Relaxed structures: Y3TaO7

Shear strain was applied to Y3TaO7 between [010] and [001]. The strain is the decrease of the right angle between them, in hundredths of a radian. Only the atoms relaxed in the strained cells.

Y3TaO7 (C2221), +1.12% shear strain between [010] and [001], relaxed in PBEsol (Quantum ESPRESSO):
{"group": "C2", "cell": {"a": 10.435, "b": 7.46, "c": 7.398, "beta": 90.64}, "sites": [["O", "4c", 0.0693, 0.0002, 0.2506], ["O", "4c", 0.123, 0.2062, 0.9755], ["O", "4c", 0.1232, 0.7935, 0.5238], ["O", "4c", 0.1287, 0.1816, 0.5439], ["O", "4c", 0.1288, 0.8189, 0.9559], ["O", "4c", 0.1288, 0.4999, 0.2505], ["O", "4c", 0.1391, 0.5, 0.7505], ["Ta", "2a", 0, 0.9988, 0], ["Ta", "2b", 0, 0.0012, 0.5], ["Y", "2a", 0, 0.4674, 0], ["Y", "2b", 0, 0.5319, 0.5], ["Y", "4c", 0.2318, 0.7677, 0.2409], ["Y", "4c", 0.2319, 0.2322, 0.2585]]}

Y3TaO7 (C2221), +2.25% shear strain between [010] and [001], relaxed in PBEsol (Quantum ESPRESSO):
{"group": "C2", "cell": {"a": 10.435, "b": 7.46, "c": 7.399, "beta": 91.29}, "sites": [["O", "4c", 0.0693, 0.0005, 0.2512], ["O", "4c", 0.123, 0.2062, 0.9751], ["O", "4c", 0.1232, 0.7934, 0.5233], ["O", "4c", 0.1287, 0.1818, 0.5439], ["O", "4c", 0.1287, 0.8192, 0.9558], ["O", "4c", 0.1289, 0.4998, 0.2511], ["O", "4c", 0.1391, 0.5, 0.751], ["Ta", "2a", 0, 0.9988, 0], ["Ta", "2b", 0, 0.0011, 0.5], ["Y", "2a", 0, 0.4671, 0], ["Y", "2b", 0, 0.5315, 0.5], ["Y", "4c", 0.2318, 0.7677, 0.2405], ["Y", "4c", 0.232, 0.2321, 0.2582]]}

Y3TaO7 (C2221), +3.38% shear strain between [010] and [001], relaxed in PBEsol (Quantum ESPRESSO):
{"group": "C2", "cell": {"a": 10.436, "b": 7.46, "c": 7.399, "beta": 91.94}, "sites": [["O", "4c", 0.0695, 0.0008, 0.2518], ["O", "4c", 0.1228, 0.2061, 0.9748], ["O", "4c", 0.1232, 0.7932, 0.5229], ["O", "4c", 0.1286, 0.1821, 0.5439], ["O", "4c", 0.1286, 0.8194, 0.9556], ["O", "4c", 0.129, 0.4998, 0.2516], ["O", "4c", 0.1392, 0.5001, 0.7516], ["Ta", "2a", 0, 0.9988, 0], ["Ta", "2b", 0, 0.001, 0.5], ["Y", "2a", 0, 0.4668, 0], ["Y", "2b", 0, 0.5311, 0.5], ["Y", "4c", 0.2317, 0.7676, 0.2402], ["Y", "4c", 0.232, 0.2321, 0.2579]]}
